Relaxed structures: Hg3Zn3S4Se2

One point defect at a time was put into Hg3Zn3S4Se2: S-on-Se antisite (next to 4 Hg); H interstitial. The perfect cell has 24 atoms. Its lattice was held, and the atoms relaxed.

A neutral S-on-Se antisite (next to 4 Hg) in Hg3Zn3S4Se2 (Pmm2), 24-atom cell, relaxed in r2SCAN:
24
Lattice="-4.0333 4.0155 0 4.0333 4.0155 0 0 -4.0155 -17.5088" pbc="T T T"
Hg 0.073 0 -17.363
Hg 3.96 0 -17.363
Se 0 -2.008 -15.624
Se 0 2.008 -15.624
Zn -2.017 1.995 -14.223
Zn 2.017 2.02 -14.223
S 2.017 0 -12.957
S -2.017 0 -12.939
Zn 0.006 0 -11.683
Zn -0.006 4.015 -11.683
S 0 -2.008 -10.432
S 0 2.008 -10.432
Hg -2.017 1.999 -8.847
Hg 2.017 2.017 -8.847
S -2.017 4.015 -7.262
S 2.017 4.015 -7.245
Zn 0.01 0 -6.008
Zn -0.01 4.015 -6.008
S 0 2.008 -4.755
S 0 6.023 -4.755
Hg -2.017 1.965 -3.167
Hg 2.017 2.051 -3.167
Se -2.017 4.015 -1.493
S 2.017 4.015 -1.516

A neutral S-on-Se antisite (next to 4 Hg) in Hg3Zn3S4Se2 (Pmm2), 24-atom cell, relaxed in PBEsol:
24
Lattice="-4.0117 3.9896 0 4.0117 3.9896 0 0 -3.9896 -17.3396" pbc="T T T"
Hg 0.074 0 -17.204
Hg 3.938 0 -17.204
Se 0 -1.995 -15.482
Se 0 1.995 -15.482
Zn -2.006 1.982 -14.088
Zn 2.006 2.008 -14.088
S -2.006 0 -12.811
S 2.006 0 -12.831
Zn 0.007 0 -11.565
Zn -0.007 3.99 -11.565
S 0 -1.995 -10.321
S 0 1.995 -10.321
Hg -2.006 1.986 -8.759
Hg 2.006 2.004 -8.759
S -2.006 3.99 -7.195
S 2.006 3.99 -7.176
Zn 0.011 0 -5.949
Zn -0.011 3.99 -5.949
S 0 1.995 -4.702
S 0 5.984 -4.702
Hg -2.006 1.95 -3.138
Hg 2.006 2.04 -3.138
Se -2.006 3.99 -1.482
S 2.006 3.99 -1.504

A neutral H interstitial in Hg3Zn3S4Se2 (Pmm2), 24-atom cell, relaxed in r2SCAN:
25
Lattice="-4.0333 4.0155 0 4.0333 4.0155 0 0 -4.0155 -17.5088" pbc="T T T"
Hg -0.066 3.219 -17.151
H -0.066 -1.076 -16.017
Se -0.066 -2.421 -15.401
Se -0.066 1.397 -15.358
Zn -2.044 1.814 -14.026
Zn 1.913 1.814 -14.026
S -2.098 -0.207 -12.798
S 1.966 -0.207 -12.798
Zn -0.066 -0.181 -11.594
Zn -0.066 3.831 -11.566
S -0.066 -2.17 -10.375
S -0.066 1.833 -10.368
Hg -2.085 2.1 -8.849
Hg 1.953 2.1 -8.849
S -2.09 4.074 -7.302
S 1.958 4.074 -7.302
Zn -0.066 0.059 -6.089
Zn -0.066 4.104 -6.123
S -0.066 2.116 -4.891
S -0.066 6.093 -4.887
Hg -2.054 2.428 -3.357
Hg 1.922 2.428 -3.357
Se -2.5 4.327 -1.58
Se 2.369 4.327 -1.58
Hg -0.066 4.691 -1.284

A neutral H interstitial in Hg3Zn3S4Se2 (Pmm2), 24-atom cell, relaxed in PBEsol:
25
Lattice="-4.0117 3.9896 0 4.0117 3.9896 0 0 -3.9896 -17.3396" pbc="T T T"
Hg -0.066 3.286 -16.952
H -0.066 -0.983 -15.869
Se -0.066 -2.368 -15.274
Se -0.066 1.392 -15.257
Zn -2.03 1.812 -13.908
Zn 1.899 1.812 -13.908
S -2.086 -0.194 -12.693
S 1.955 -0.194 -12.693
Zn -0.066 -0.167 -11.486
Zn -0.066 3.825 -11.46
S -0.066 -2.144 -10.275
S -0.066 1.835 -10.276
Hg -2.07 2.034 -8.758
Hg 1.939 2.034 -8.758
S -2.081 4.012 -7.228
S 1.95 4.012 -7.228
Zn -0.066 4.055 -6.058
Zn -0.066 0.026 -6.015
S -0.066 2.075 -4.835
S -0.066 6.021 -4.814
Hg -2.033 2.383 -3.316
Hg 1.902 2.383 -3.316
Se -2.495 4.269 -1.57
Se 2.364 4.269 -1.57
Hg -0.066 4.759 -1.221
